Pb2CdSSe2 (Immm)

Pb2CdSSe2 was derived from Pb2SnSSe2 (Immm; itself made from PbSe by substitution) by replacing Sn by Cd.

We optimised the atoms and lattice with plane-wave PBEsol in VASP, keeping the symmetry. We then ran the hybrid r2SCAN0 (VASP) and SCAN (VASP) on the result. For comparison we relaxed it with the machine-learned potential MACE-MPA-0.

Computing times, on virtual CPUs of a shared server
Method | k-points | One run
PBEsol (VASP) | 6×6×6 | 2.7 min on 1 CPU
SCAN (VASP) | 6×6×6 | 4.8 min on 1 CPU
r2SCAN0 (VASP) | 3×3×3 | 5 min on 1 CPU
MACE-MPA-0 | n/a | under 1 s on 1 CPU
One run is the wall time to compute the 6-atom cell from scratch, at fixed geometry with those k-points, plus any analysis of its bands, orbitals and charges, which differs between methods.

A machine-learned potential finds that this structure, once disturbed, distorts and gains at least 6 meV per atom. The r2SCAN0 k-mesh misses a band edge, which was reached by a step of 0.16 eV along the PBEsol bands. Spin-orbit coupling is left out of the properties listed below, though the crystal holds Pb. The formation energy's elemental references include the S8 molecule.

The crystal is orthorhombic (Immm). Its primitive cell in POSCAR format:
Pb2CdSSe2
1.0
-4.1127 0 0
0 6.028 0
2.0563 -3.014 -6.2019
S Se Cd Pb
1 2 1 2
Direct
0 0.5 0
0.3489 0.8489 0.6978
0.6511 0.1511 0.3022
0 0 0
0.3393 0.3393 0.6786
0.6607 0.6607 0.3214

Cd has 2 S at 3.01 and 4 Se at 2.78 Å; Pb has 2 S at 2.86 and 4 Se at 3.02 to 3.11 Å.

Property | Method and value
Band gap (eV) | PBEsol gives 0.24, r2SCAN0 gives 1.74, SCAN gives 0.56
Formation energy (eV/atom) | PBEsol gives −0.510, MACE-MPA-0 gives −0.531
Volume per atom (Å³) | PBEsol gives 25.63, MACE-MPA-0 gives 27.18
Bulk modulus (GPa) | MACE-MPA-0 gives 47

At 0 K, MACE-MPA-0 finds it unstable, with imaginary vibration at the zone centre (down to 67i cm⁻¹).